Relaxed structures: Zr2AgZn6

Films of Zr2AgZn6 were cut with (10-10) or (11-20) faces. Each has the bulk's composition, and bare surfaces. Indices refer to the conventional cell of the ordered crystal (P6/mmm). On the hexagonal axes of the simpler crystal in which Zr and Ag aren't told apart, (10-10) is of the type {11-20} and (11-20) is of the type {10-10}. The in-plane lattice was held at the bulk's, and all atoms relaxed.

Zr2AgZn6 (P6/mmm), relaxed in PBEsol (Quantum ESPRESSO):
{"group": "P6/mmm", "cell": {"a": 7.567, "c": 2.895}, "sites": [["Ag", "1a", 0, 0, 0], ["Zn", "6k", 0, 0.3288, 0.5], ["Zr", "2c", "1/3", "2/3", 0]]}

The (10-10) surface of Zr2AgZn6 (P6/mmm), 13.1 Å film, relaxed in r2SCAN (VASP):
18
Lattice="7.5689 0 0 0 2.9967 0 0 0 23.9299" pbc="T T F"
Zn 2.523 1.498 6.432
Zn 5.046 1.498 6.432
Zr 0 0 6.564
Ag 3.784 0 8.668
Zn 1.311 1.498 8.684
Zn 6.258 1.498 8.684
Zr 0 0 10.838
Zn 2.536 1.498 10.861
Zn 5.033 1.498 10.861
Zr 3.784 0 13.091
Zn 1.249 1.498 13.069
Zn 6.32 1.498 13.069
Zn 2.473 1.498 15.246
Zn 5.096 1.498 15.246
Ag 0 0 15.262
Zr 3.784 0 17.366
Zn 1.262 1.498 17.498
Zn 6.307 1.498 17.498

The (10-10) surface of Zr2AgZn6 (P6/mmm), 13.1 Å film, relaxed in PBEsol (Quantum ESPRESSO):
18
Lattice="7.5697 0 0 0 2.8923 0 0 0 23.9299" pbc="T T F"
Zn 2.531 1.446 6.437
Zn 5.038 1.446 6.437
Zr 0 0 6.578
Ag 3.785 0 8.662
Zn 1.319 1.446 8.683
Zn 6.251 1.446 8.683
Zr 0 0 10.834
Zn 2.541 1.446 10.86
Zn 5.029 1.446 10.86
Zr 3.785 0 13.096
Zn 1.244 1.446 13.07
Zn 6.326 1.446 13.07
Zn 2.466 1.446 15.247
Zn 5.104 1.446 15.247
Ag 0 0 15.268
Zr 3.785 0 17.352
Zn 1.253 1.446 17.492
Zn 6.316 1.446 17.492

The (11-20) surface of Zr2AgZn6 (P6/mmm), 7.6 Å film, relaxed in r2SCAN (VASP):
18
Lattice="2.9967 0 0 0 13.1097 0 0 0 19.3702" pbc="T T F"
Zn 1.498 0 6.519
Zn 1.498 4.443 6.559
Zn 1.498 8.666 6.559
Ag 0 6.555 7.631
Zr 0 2.182 7.777
Zr 0 10.928 7.777
Zn 1.498 0 9.135
Zn 1.498 4.388 9.066
Zn 1.498 8.721 9.066
Zn 1.498 6.555 10.235
Zn 1.498 2.167 10.305
Zn 1.498 10.943 10.305
Zr 0 4.373 11.593
Zr 0 8.736 11.593
Ag 0 0 11.739
Zn 1.498 2.111 12.812
Zn 1.498 10.998 12.812
Zn 1.498 6.555 12.851

The (11-20) surface of Zr2AgZn6 (P6/mmm), 7.6 Å film, relaxed in PBEsol (Quantum ESPRESSO):
18
Lattice="2.8923 0 0 0 13.111 0 0 0 19.3702" pbc="T T F"
Zn 1.446 0 6.476
Zn 1.446 4.453 6.556
Zn 1.446 8.658 6.556
Ag 0 6.556 7.641
Zr 0 2.178 7.766
Zr 0 10.933 7.766
Zn 1.446 0 9.131
Zn 1.446 4.385 9.065
Zn 1.446 8.726 9.065
Zn 1.446 6.556 10.239
Zn 1.446 2.17 10.305
Zn 1.446 10.941 10.305
Zr 0 4.377 11.604
Zr 0 8.734 11.604
Ag 0 0 11.73
Zn 1.446 2.103 12.814
Zn 1.446 11.008 12.814
Zn 1.446 6.556 12.894
